Relaxed structures: Cd2Zn4SeTe5

One point defect at a time was put into Cd2Zn4SeTe5: Cd interstitial; Te interstitial. The perfect cell has 36 atoms. Its lattice was held, and the atoms relaxed.

A neutral Cd interstitial in Cd2Zn4SeTe5 (P3m1), 36-atom cell, relaxed in PBEsol:
{"group": "P31m", "cell": {"a": 7.5, "c": 21.386}, "sites": [["Cd", "1a", 0, 0, 0.6946], ["Cd", "3c", 0, 0.3539, 0.7404], ["Cd", "3c", 0, 0.6622, 0.9285], ["Se", "3c", 0, 0.3331, 0.1301], ["Te", "1a", 0, 0, 0.4456], ["Te", "1a", 0, 0, 0.9784], ["Te", "2b", "1/3", "2/3", 0.4412], ["Te", "2b", "1/3", "2/3", 0.9813], ["Te", "3c", 0, 0.3486, 0.6051], ["Te", "3c", 0, 0.6672, 0.2824], ["Te", "3c", 0, 0.6742, 0.7989], ["Zn", "1a", 0, 0, 0.1008], ["Zn", "1a", 0, 0, 0.5675], ["Zn", "2b", "1/3", "2/3", 0.1032], ["Zn", "2b", "1/3", "2/3", 0.5619], ["Zn", "3c", 0, 0.3332, 0.2435], ["Zn", "3c", 0, 0.6686, 0.4039]]}

A neutral Te interstitial in Cd2Zn4SeTe5 (P3m1), 36-atom cell, relaxed in PBEsol:
37
Lattice="0 7.5004 0 -6.4955 -3.7502 0 0 0 21.3856" pbc="T T T"
Zn -2.088 1.179 2.208
Zn -0.013 4.932 2.189
Zn -4.294 5.014 2.178
Se -4.299 0 2.764
Se -6.428 3.694 2.773
Se -2.158 3.693 2.77
Zn -6.464 -3.728 5.191
Zn -4.31 0.053 5.173
Zn -2.148 3.775 5.191
Te -6.458 -1.211 5.968
Te -2.16 -1.207 5.965
Te -4.308 2.543 6.008
Zn -6.445 -1.097 8.555
Zn -2.212 -1.091 8.553
Zn -4.33 2.651 8.593
Te -2.124 1.43 9.315
Te -0.045 5.173 9.307
Te -4.326 -2.371 9.46
Zn -2.094 1.546 11.896
Zn -0.145 5.246 11.888
Zn -4.315 4.988 12.104
Te -4.351 0.154 12.259
Te -0.09 0.184 12.882
Te -2.11 3.926 13.002
Te -4.378 1.366 14.753
Cd -6.472 3.309 15.654
Cd -2.446 3.328 15.879
Te -2.182 5.929 16.936
Te -0.22 2.081 16.974
Cd -4.493 -0.096 17.104
Te -4.544 2.62 17.731
Cd -6.478 -1.59 19.717
Cd -1.971 5.906 19.662
Cd -4.183 2.266 20.469
Te -1.98 0.844 21.022
Te -6.46 0.888 20.996
Te -4.22 4.926 20.971
